Relaxed structures: Ta3Mo4

Films of Ta3Mo4 were cut with (0001) or (10-11) faces. Each has the bulk's composition, and bare surfaces. Indices refer to the conventional cell of the ordered crystal (R-3m). On the cubic axes of the simpler crystal in which Mo and Ta aren't told apart, (0001) is of the type {111} and (10-11) is of the type {433}. The in-plane lattice was held at the bulk's, and all atoms relaxed.

The (10-11) surface of Ta3Mo4 (R-3m), 11.4 Å film, relaxed in r2SCAN:
21
Lattice="7.0623 0.005 0 -1.4425 4.2721 0 0 0 23.8659" pbc="T T F"
Ta 2.115 0.714 6.714
Mo 5.194 4.133 7.121
Mo 2.644 3.272 7.654
Ta -0.012 2.376 8.097
Mo 4.382 1.48 8.595
Mo 1.849 0.624 9.209
Ta 4.886 4.029 9.712
Ta 2.202 3.123 10.304
Mo -0.421 2.238 10.826
Mo 4.127 1.393 11.371
Ta 1.446 0.488 11.933
Mo 4.385 3.86 12.495
Mo 1.87 3.011 13.04
Ta 6.31 2.13 13.562
Ta 3.626 1.224 14.153
Mo 1.043 0.352 14.657
Mo 4.129 3.774 15.271
Ta 1.461 2.873 15.769
Mo 5.867 1.981 16.212
Mo 3.317 1.12 16.745
Ta 0.777 0.262 17.152

The (10-11) surface of Ta3Mo4 (R-3m), 11.4 Å film, relaxed in PBEsol:
21
Lattice="7.0077 0 0 -1.4344 4.248 0 0 0 23.8659" pbc="T T F"
Ta 2.107 0.712 6.737
Mo 5.146 4.104 7.158
Mo 2.617 3.25 7.676
Ta -0.016 2.361 8.112
Mo 4.349 1.469 8.611
Mo 1.829 0.618 9.226
Ta 4.838 4 9.732
Ta 2.183 3.103 10.314
Mo -0.421 2.224 10.832
Mo 4.088 1.38 11.374
Ta 1.434 0.484 11.933
Mo 4.354 3.836 12.492
Mo 1.855 2.993 13.033
Ta 6.259 2.113 13.552
Ta 3.604 1.217 14.133
Mo 1.04 0.351 14.64
Mo 4.093 3.748 15.255
Ta 1.45 2.856 15.754
Mo 5.825 1.967 16.19
Mo 3.296 1.113 16.708
Ta 0.761 0.257 17.129
